Relaxed structures: In3GaAs2Sb2

In In3GaAs2Sb2, every Ga atom was replaced by B or Al. Each began in the structure of In3GaAs2Sb2, and the atoms and the lattice relaxed within its symmetry.

In3GaAs2Sb2 (P3m1), relaxed in r2SCAN (VASP):
{"group": "P3m1", "cell": {"a": 4.394, "c": 14.534}, "sites": [["As", "1a", 0, 0, 0.9232], ["As", "1c", "2/3", "1/3", 0.7046], ["Ga", "1a", 0, 0, 0.7526], ["In", "1a", 0, 0, 0.2526], ["In", "1c", "2/3", "1/3", 0.5222], ["In", "1c", "2/3", "1/3", 0.9818], ["Sb", "1a", 0, 0, 0.4462], ["Sb", "1c", "2/3", "1/3", 0.177]]}

In3BAs2Sb2 (P3m1), unstable to distortion according to a learned potential, relaxed in PBEsol (VASP):
{"group": "P3m1", "cell": {"a": 4.221, "c": 14.268}, "sites": [["As", "1a", 0, 0, 0.9051], ["As", "1c", "2/3", "1/3", 0.7191], ["B", "1a", 0, 0, 0.7584], ["In", "1a", 0, 0, 0.2541], ["In", "1c", "2/3", "1/3", 0.5359], ["In", "1c", "2/3", "1/3", 0.9714], ["Sb", "1a", 0, 0, 0.4481], ["Sb", "1c", "2/3", "1/3", 0.168]]}

In3AlAs2Sb2 (P3m1), relaxed in PBEsol (VASP):
{"group": "P3m1", "cell": {"a": 4.374, "c": 14.437}, "sites": [["Al", "1a", 0, 0, 0.7512], ["As", "1a", 0, 0, 0.9227], ["As", "1c", "2/3", "1/3", 0.706], ["In", "1a", 0, 0, 0.2525], ["In", "1c", "2/3", "1/3", 0.5227], ["In", "1c", "2/3", "1/3", 0.9814], ["Sb", "1a", 0, 0, 0.4465], ["Sb", "1c", "2/3", "1/3", 0.1769]]}
